Cubic Mn4CoIr7Al4 from first principles

Mn4CoIr7Al4 was built from MnCo2Al (Fm-3m) by replacing 87.5% of the Co by Cu in an ordered pattern, then replacing Cu by Ir.

Method
Structure relaxed by PBEsol in the program VASP. Relaxed separately: the machine-learned potential SevenNet-0.

Computing times, on virtual CPUs of a shared Intel Xeon server
Method | k-points | One run
PBEsol (VASP) | 6×6×6 | not given
r2SCAN (VASP) | 6×6×6 | not given
TM (VASP) | 6×6×6 | not given
SevenNet-0 | n/a | under 1 s on 1 CPU
PBEsol+DMFT (w2dynamics) | 6×6×6 | 12 min on 8 CPUs
One run is the wall time to compute the 16-atom cell from scratch, at fixed geometry with those k-points, plus any analysis of its bands, orbitals and charges, which differs between methods. DMFT's k-points and times are for primitive cells, which can have fewer atoms, and one run covers its bands and all the iterations of its loop.

The formation energy's elemental references include antiferromagnetic fcc Mn. The density of states is a broadened average over interpolated bands, and can be 20% or more from the value at the Fermi level itself. Bulk Mn4CoIr7Al4 was computed with parallel spins. At its relaxed geometry under PBEsol, one antiparallel start ends about 55 meV per magnetic atom higher, and no other order was tried.

Structure
The crystal is cubic (P-43m). Its primitive cell in POSCAR format:
Mn4CoIr7Al4
1.0
0 -5.955 0
0 0 5.955
-5.955 0 0
Al Mn Co Ir
4 4 1 7
Direct
0.5027 0.4973 0.5027
0.5027 0.0027 0.9973
0.9973 0.4973 0.9973
0.9973 0.0027 0.5027
0.9942 0.0058 0.9942
0.9942 0.4942 0.5058
0.5058 0.0058 0.5058
0.5058 0.4942 0.9942
0.75 0.25 0.75
0.75 0.75 0.25
0.25 0.25 0.25
0.25 0.75 0.75
0.25 0.75 0.25
0.25 0.25 0.75
0.75 0.75 0.75
0.75 0.25 0.25

Properties
Property | PBEsol | SevenNet-0
Formation energy (eV/atom) | −0.518 | −0.578
Spin moment per atom (μB) | 1.00 | n/a
Volume per atom (Å³) | 13.20 | 13.75
Bulk modulus (GPa) | n/a | 229
Density of states within 0.4 eV of E_F (states/eV per atom) | 0.51 | n/a

It has no band gap in PBEsol, and the states at the Fermi level are mainly Ir d and Mn d. Dynamical mean-field theory (PBEsol+DMFT in w2dynamics; U = 7.3 eV and J = 0.88 eV on Co d; U = 6 eV and J = 0.76 eV on Mn d) describes the paramagnet at 600 K. Such results depend on U and J. The paramagnet is a bad metal, in which d electrons of Mn scatter too strongly to form quasiparticles, so it has no mass enhancement. It has unscreened d moments of up to 3.6 μB.

Stability
At 0 K, SevenNet-0 finds no imaginary vibration at the zone centre.